Computed properties of La2Sn (P63/mmc)

This crystal was derived from La2Pb (P63/mmc; itself made from La2In by substitution) by replacing Pb by Sn.

Method
PBE: plane-wave DFT, gave the structure
PET-OMat-S: machine-learned potential, relaxed for itself
r2SCAN: meta-GGA DFT, relaxed for itself

Computing times, on virtual CPUs of a shared Intel Xeon (Granite Rapids) server
Method | k-points | One run
PBE | 8×8×5 | 60 s on 1 CPU
r2SCAN | 8×8×5 | 35 s on 1 CPU
PET-OMat-S | n/a | under 1 s on 1 CPU
One run is the wall time to compute the 6-atom cell from scratch, at fixed geometry with those k-points, plus any analysis of its bands, orbitals and charges, which differs between methods.

The density of states is a broadened average over interpolated bands, and can be 20% or more from the value at the Fermi level itself.

Structure
The crystal is hexagonal (P63/mmc). Its primitive cell in extended XYZ format, in Å:
6
Lattice="5.6742 0 0 -2.8371 4.914 0 0 0 6.942" pbc="T T T"
La 0 0 0
La 0 0 3.471
La 2.837 1.638 1.736
La 0 3.276 5.207
Sn 0 3.276 1.736
Sn 2.837 1.638 5.207

Properties
Property | PBE | PET-OMat-S | r2SCAN
Formation energy (eV/atom) | −0.598 | −0.637 | −0.695
Volume per atom (Å³) | 32.26 | 32.09 | 32.23
Bulk modulus (GPa) | 47 | 46 | n/a
Density of states at E_F (states/eV per atom) | 1.75 | n/a | 1.63
Shear modulus (GPa) | 17 | 20 | n/a
Highest phonon at Γ (cm⁻¹) | 128 | 132 | 129

It has no band gap in PBE, and the states at the Fermi level are mainly La d.

Stability
At 0 K, PBE finds no imaginary vibration at the zone centre, though r2SCAN finds it unstable, with imaginary vibration at the zone centre (down to 55i cm⁻¹).